Relaxed structures: ScGa2AlO6

In ScGa2AlO6, one Ga atom in 8 (site 2 of 2) was replaced by Cd, In or Sn. All runs used one cell of 40 atoms, in which the atoms and the lattice relaxed.

Cd substituting for Ga (site 2 of 2) in ScGa2AlO6 (R3), 1 in 8, spin-polarized, relaxed in PBEsol (VASP):
{"group": "R3", "cell": {"a": 10.17, "c": 13.534}, "sites": [["Al", "3a", 0, 0, 0.1488], ["Al", "9b", 0.1648, 0.3335, 0.4805], ["Cd", "3a", 0, 0, 0.6392], ["Ga", "3a", 0, 0, 0.3579], ["Ga", "9b", 0.0001, 0.4986, 0.6452], ["Ga", "9b", 0.1685, 0.8297, 0.6903], ["O", "9b", 0.0122, 0.3392, 0.0798], ["O", "9b", 0.015, 0.8442, 0.0823], ["O", "9b", 0.0261, 0.682, 0.5844], ["O", "9b", 0.0298, 0.2045, 0.5778], ["O", "9b", 0.1509, 0.0136, 0.2483], ["O", "9b", 0.1582, 0.4787, 0.5816], ["O", "9b", 0.1605, 0.6723, 0.084], ["O", "9b", 0.1682, 0.6704, 0.4205], ["Sc", "3a", 0, 0, 0.8558], ["Sc", "9b", 0.0044, 0.504, 0.858]]}

In substituting for Ga (site 2 of 2) in ScGa2AlO6 (R3), 1 in 8, relaxed in PBEsol (VASP):
{"group": "R3", "cell": {"a": 10.151, "c": 13.52}, "sites": [["Al", "3a", 0, 0, 0.1489], ["Al", "9b", 0.1657, 0.334, 0.4813], ["Ga", "3a", 0, 0, 0.3579], ["Ga", "9b", 0.1666, 0.3338, 0.9785], ["Ga", "9b", 0.169, 0.8304, 0.6907], ["In", "3a", 0, 0, 0.6431], ["O", "9b", 0.0123, 0.3399, 0.0804], ["O", "9b", 0.0146, 0.844, 0.082], ["O", "9b", 0.0268, 0.6833, 0.5836], ["O", "9b", 0.0282, 0.1964, 0.5775], ["O", "9b", 0.1509, 0.0136, 0.2479], ["O", "9b", 0.1566, 0.4766, 0.5819], ["O", "9b", 0.1593, 0.6721, 0.0828], ["O", "9b", 0.1656, 0.1607, 0.7521], ["Sc", "3a", 0, 0, 0.8608], ["Sc", "9b", 0.0041, 0.5033, 0.8577]]}

Sn substituting for Ga (site 2 of 2) in ScGa2AlO6 (R3), 1 in 8, spin-polarized, relaxed in PBEsol (VASP):
{"group": "R3", "cell": {"a": 10.186, "c": 13.563}, "sites": [["Al", "3a", 0, 0, 0.1493], ["Al", "9b", 0.1649, 0.3339, 0.481], ["Ga", "3a", 0, 0, 0.3585], ["Ga", "9b", 0.1667, 0.3342, 0.9778], ["Ga", "9b", 0.1702, 0.8295, 0.6911], ["O", "9b", 0.0127, 0.3397, 0.0801], ["O", "9b", 0.0149, 0.8451, 0.082], ["O", "9b", 0.0267, 0.199, 0.5774], ["O", "9b", 0.0269, 0.6845, 0.5845], ["O", "9b", 0.1507, 0.014, 0.2479], ["O", "9b", 0.1569, 0.4774, 0.5819], ["O", "9b", 0.1592, 0.6718, 0.0832], ["O", "9b", 0.1664, 0.1625, 0.753], ["Sc", "3a", 0, 0, 0.8614], ["Sc", "9b", 0.0064, 0.5054, 0.8565], ["Sn", "3a", 0, 0, 0.6414]]}
